Relaxed structures: Li2GeO3

In Li2GeO3, one Ge atom in 6 was replaced by Al or Si. All runs used one cell of 36 atoms, in which the atoms and the lattice relaxed.

Li2GeO3 (Cmc21), relaxed in r2SCAN+rVV10:
{"group": "Cmc2_1", "cell": {"a": 9.548, "b": 5.422, "c": 4.832}, "sites": [["Ge", "4a", 0, 0.3202, 0.9966], ["Li", "8b", 0.1753, 0.1588, 0.4891], ["O", "4a", 0, 0.3642, 0.6243], ["O", "8b", 0.1537, 0.1806, 0.0915]]}

Al substituting for Ge in Li2GeO3 (Cmc21), 1 in 6, spin-polarized, relaxed in r2SCAN:
36
Lattice="-4.8636 0 5.4797 -4.8644 4.7432 -2.7407 -4.8644 -4.7432 -2.7407" pbc="T T T"
O -9.095 0 -4.712
O -6.809 -1.463 -3.741
O -6.809 1.463 -3.741
Li -7.351 -1.668 -1.886
Li -7.351 1.668 -1.886
O -9.284 -1.463 -1.754
O -4.423 -1.465 -1.757
O -9.284 1.463 -1.754
O -4.423 1.465 -1.757
O -6.872 -3.286 -0.979
Ge -9.742 0 -0.986
Ge -4.878 0 -0.985
O -6.872 3.286 -0.979
Li -4.928 -3.106 -0.866
Li -4.928 3.106 -0.866
O -11.533 0 -0.729
O -6.679 0 -0.74
O -1.845 0 -0.697
O -9.106 0 0.723
O -4.282 0 0.732
O -9.26 -3.395 0.932
Li -7.341 -3.111 0.87
Li -7.341 3.111 0.87
O -9.26 3.395 0.932
Ge -12.18 0 0.978
Ge -7.306 0 0.967
Ge -2.476 0 0.979
O -6.88 -1.467 1.747
O -6.88 1.467 1.747
Li -9.753 -1.623 1.87
Li -4.941 -1.648 1.852
Li -9.753 1.623 1.87
Li -4.941 1.648 1.852
Li -7.344 -1.634 3.624
Li -7.344 1.634 3.624
Al -4.944 0 4.619

Al substituting for Ge in Li2GeO3 (Cmc21), 1 in 6, spin-polarized, relaxed in PBE:
36
Lattice="-4.9216 0 5.5397 -4.9328 4.8144 -2.7799 -4.9328 -4.8144 -2.7799" pbc="T T T"
O -9.221 0 -4.793
O -6.912 -1.482 -3.797
O -6.912 1.482 -3.797
Li -7.458 -1.692 -1.92
Li -7.458 1.692 -1.92
O -9.409 -1.483 -1.789
O -4.482 -1.486 -1.781
O -9.409 1.483 -1.789
O -4.482 1.486 -1.781
O -6.973 -3.336 -1.001
Ge -9.866 0 -1.009
Ge -4.935 0 -1.001
O -6.973 3.336 -1.001
Li -4.996 -3.151 -0.883
Li -4.996 3.151 -0.883
O -11.687 0 -0.762
O -6.765 0 -0.763
O -1.848 0 -0.714
O -9.223 0 0.726
O -4.33 0 0.74
O -9.395 -3.415 0.947
Li -7.46 -3.143 0.876
Li -7.46 3.143 0.876
O -9.395 3.415 0.947
Ge -12.342 0 0.97
Ge -7.395 0 0.97
Ge -2.498 0 0.98
O -6.963 -1.485 1.759
O -6.963 1.485 1.759
Li -5.004 -1.683 1.886
Li -9.884 -1.65 1.88
Li -9.884 1.65 1.88
Li -5.004 1.683 1.886
Li -7.435 -1.662 3.654
Li -7.435 1.662 3.654
Al -4.98 0 4.642

Al substituting for Ge in Li2GeO3 (Cmc21), 1 in 6, spin-polarized, relaxed in r2SCAN+rVV10:
36
Lattice="-4.8443 0 5.4553 -4.8456 4.7238 -2.7289 -4.8456 -4.7238 -2.7289" pbc="T T T"
O -9.067 0 -4.684
O -6.779 -1.462 -3.722
O -6.779 1.462 -3.722
Li -7.318 -1.659 -1.876
Li -7.318 1.659 -1.876
O -9.244 -1.462 -1.751
O -4.403 -1.464 -1.754
O -9.244 1.462 -1.751
O -4.403 1.464 -1.754
O -6.843 -3.268 -0.97
Ge -9.705 0 -0.986
Ge -4.861 0 -0.986
O -6.843 3.268 -0.97
Li -4.906 -3.094 -0.865
Li -4.906 3.094 -0.865
O -11.496 0 -0.733
O -6.661 0 -0.744
O -1.848 0 -0.7
O -9.078 0 0.724
O -4.275 0 0.734
O -9.223 -3.377 0.925
Li -7.311 -3.1 0.87
Li -7.311 3.1 0.87
O -9.223 3.377 0.925
Ge -12.134 0 0.976
Ge -7.28 0 0.964
Ge -2.471 0 0.979
O -6.852 -1.466 1.743
O -6.852 1.466 1.743
Li -4.921 -1.64 1.841
Li -4.921 1.64 1.841
Li -9.708 -1.62 1.855
Li -9.708 1.62 1.855
Li -7.313 -1.626 3.611
Li -7.313 1.626 3.611
Al -4.928 0 4.597

Si substituting for Ge in Li2GeO3 (Cmc21), 1 in 6, relaxed in r2SCAN:
36
Lattice="-4.826 0 5.4364 -4.8215 4.7727 -2.7142 -4.8215 -4.7727 -2.7142" pbc="T T T"
O -9.059 0 -4.788
O -6.812 -1.462 -3.712
O -6.812 1.462 -3.712
Li -7.284 -1.672 -1.858
Li -7.284 1.672 -1.858
O -9.198 -1.473 -1.724
O -4.367 -1.464 -1.743
O -9.198 1.473 -1.724
O -4.367 1.464 -1.743
O -6.797 -3.303 -0.966
Ge -9.656 0 -0.977
Ge -4.831 0 -0.983
O -6.797 3.303 -0.966
Li -4.872 -3.083 -0.856
Li -4.872 3.083 -0.856
O -11.451 0 -0.747
O -6.627 0 -0.737
O -1.703 0 -0.704
O -9.049 0 0.736
O -4.197 0 0.72
Li -7.328 -3.121 0.876
Li -7.328 3.121 0.876
O -9.258 -3.413 1.046
Ge -12.09 0 0.95
Ge -7.252 0 0.973
Ge -2.402 0 0.978
O -9.258 3.413 1.046
O -6.802 -1.473 1.726
O -6.802 1.473 1.726
Li -9.706 -1.71 1.857
Li -4.873 -1.654 1.889
Li -9.706 1.71 1.857
Li -4.873 1.654 1.889
Li -7.26 -1.662 3.578
Li -7.26 1.662 3.578
Si -4.854 0 4.495

Si substituting for Ge in Li2GeO3 (Cmc21), 1 in 6, relaxed in PBE:
36
Lattice="-4.9037 0 5.5137 -4.8982 4.8259 -2.7519 -4.8982 -4.8259 -2.7519" pbc="T T T"
O -9.196 0 -4.859
O -6.921 -1.48 -3.767
O -6.921 1.48 -3.767
Li -7.41 -1.691 -1.89
Li -7.41 1.691 -1.89
O -4.437 -1.483 -1.765
O -4.437 1.483 -1.765
O -9.345 -1.492 -1.745
O -9.345 1.492 -1.745
O -6.904 -3.337 -0.981
Ge -9.802 0 -0.986
Ge -4.899 0 -0.993
O -6.904 3.337 -0.981
Li -4.961 -3.113 -0.859
Li -4.961 3.113 -0.859
O -11.626 0 -0.76
O -6.724 0 -0.75
O -1.714 0 -0.715
O -4.253 0 0.733
O -9.185 0 0.751
Li -7.453 -3.157 0.883
Li -7.453 3.157 0.883
Ge -12.276 0 0.961
Ge -7.36 0 0.985
Ge -2.429 0 0.988
O -9.404 -3.453 1.065
O -9.404 3.453 1.065
O -6.91 -1.491 1.75
O -6.91 1.491 1.75
Li -9.872 -1.733 1.892
Li -4.959 -1.672 1.925
Li -9.872 1.733 1.892
Li -4.959 1.672 1.925
Li -7.387 -1.683 3.621
Li -7.387 1.683 3.621
Si -4.922 0 4.561

Si substituting for Ge in Li2GeO3 (Cmc21), 1 in 6, relaxed in r2SCAN+rVV10:
36
Lattice="-4.8065 0 5.4105 -4.8019 4.7554 -2.7012 -4.8019 -4.7554 -2.7012" pbc="T T T"
O -9.031 0 -4.758
O -6.781 -1.461 -3.69
O -6.781 1.461 -3.69
Li -7.25 -1.665 -1.845
Li -7.25 1.665 -1.845
O -9.158 -1.473 -1.72
O -4.346 -1.463 -1.738
O -9.158 1.473 -1.72
O -4.346 1.463 -1.738
O -6.767 -3.287 -0.957
Ge -9.62 0 -0.977
Ge -4.814 0 -0.982
O -6.767 3.287 -0.957
Li -4.848 -3.074 -0.857
Li -4.848 3.074 -0.857
O -11.414 0 -0.75
O -6.609 0 -0.741
O -1.706 0 -0.707
O -9.021 0 0.739
O -4.19 0 0.724
Li -7.297 -3.11 0.875
Li -7.297 3.11 0.875
O -9.219 -3.397 1.038
Ge -12.043 0 0.95
Ge -7.225 0 0.972
Ge -2.396 0 0.977
O -9.219 3.397 1.038
O -6.773 -1.472 1.721
O -6.773 1.472 1.721
Li -9.663 -1.701 1.843
Li -9.663 1.701 1.843
Li -4.85 -1.647 1.876
Li -4.85 1.647 1.876
Li -7.226 -1.653 3.565
Li -7.226 1.653 3.565
Si -4.838 0 4.471
